Relaxed structures: InAlPAs

In InAlPAs, every In atom was replaced by Sb, Tl or Bi. Each began in the structure of InAlPAs, and the atoms and the lattice relaxed within its symmetry.

SbAlPAs (P3m1), unstable to distortion according to a learned potential, relaxed in PBEsol (GPAW):
{"group": "P3m1", "cell": {"a": 3.931, "c": 7.905}, "sites": [["Al", "1a", 0, 0, 0.5144], ["As", "1c", "2/3", "1/3", 0.4153], ["P", "1a", 0, 0, 0.8255], ["Sb", "1c", "2/3", "1/3", 0.9948]]}

TlAlPAs (P3m1), relaxed in PBEsol (GPAW):
{"group": "P3m1", "cell": {"a": 4.119, "c": 6.76}, "sites": [["Al", "1a", 0, 0, 0.505], ["As", "1c", "2/3", "1/3", 0.3927], ["P", "1a", 0, 0, 0.8555], ["Tl", "1c", "2/3", "1/3", 0.9968]]}

BiAlPAs (P3m1), held on the lattice of InAlPAs, relaxed in PBEsol (GPAW):
{"group": "P3m1", "cell": {"a": 4.077, "c": 6.689}, "sites": [["Al", "1a", 0, 0, 0.4921], ["As", "1c", "2/3", "1/3", 0.423], ["Bi", "1c", "2/3", "1/3", 0.0016], ["P", "1a", 0, 0, 0.8332]]}
